Crystal record: Ru6Pt4CuNiAl4 (I4/mmm)

This crystal was modelled from Ru3Ir2NiAl2 (P4/mmm; itself made from RuAl by substitution) by replacing Ir by Pt, then replacing 50% of the Ni by Cu in an ordered pattern.

Method
We optimised the atoms and lattice with plane-wave r2SCAN in VASP, keeping the symmetry. For comparison we relaxed it with the machine-learned potential PET-OMat-S.

Computing times, on virtual CPUs of a shared Intel Xeon server
Method | k-points | One run
r2SCAN (VASP) | 8×8×8 | 13 min on 16 CPUs
PET-OMat-S | n/a | under 1 s on 1 CPU
One run is the wall time to compute the 16-atom cell from scratch, at fixed geometry with those k-points, plus any analysis of its bands, orbitals and charges, which differs between methods.

The properties listed below are for a state with no moment on Ni. The density of states is a broadened average over interpolated bands, and can be 20% or more from the value at the Fermi level itself. The k-mesh alone can make changes of about 3% in the density of states, so its trend here is hardly resolved.

Structure
data_Ru6Pt4CuNiAl4
_symmetry_space_group_name_H-M 'I4/mmm'
_symmetry_Int_Tables_number 139
_cell_length_a 3.947
_cell_length_b 3.947
_cell_length_c 27.98
_cell_angle_alpha 90
_cell_angle_beta 90
_cell_angle_gamma 90
loop_
_atom_site_label
_atom_site_fract_x
_atom_site_fract_y
_atom_site_fract_z
Al1 0 0.5 0.0563
Cu1 0 0 0.5
Ni1 0 0 0
Ru1 0 0 0.25
Ru2 0 0 0.3857
Ru3 0 0 0.1135
Pt1 0 0.5 0.1823

Stability
At 0 K, PET-OMat-S finds no imaginary vibration in a supercell of 64 atoms.

Properties
Property | Method and value
Formation energy (eV/atom) | r2SCAN gives −0.214, PET-OMat-S gives −0.190
Volume per atom (Å³) | r2SCAN gives 13.62, PET-OMat-S gives 13.91
Bulk modulus (GPa) | PET-OMat-S gives 207
Density of states within 0.4 eV of E_F (states/eV per atom) | r2SCAN gives 0.87

It has no band gap in r2SCAN, and the states at the Fermi level are mainly Ru d and Pt d.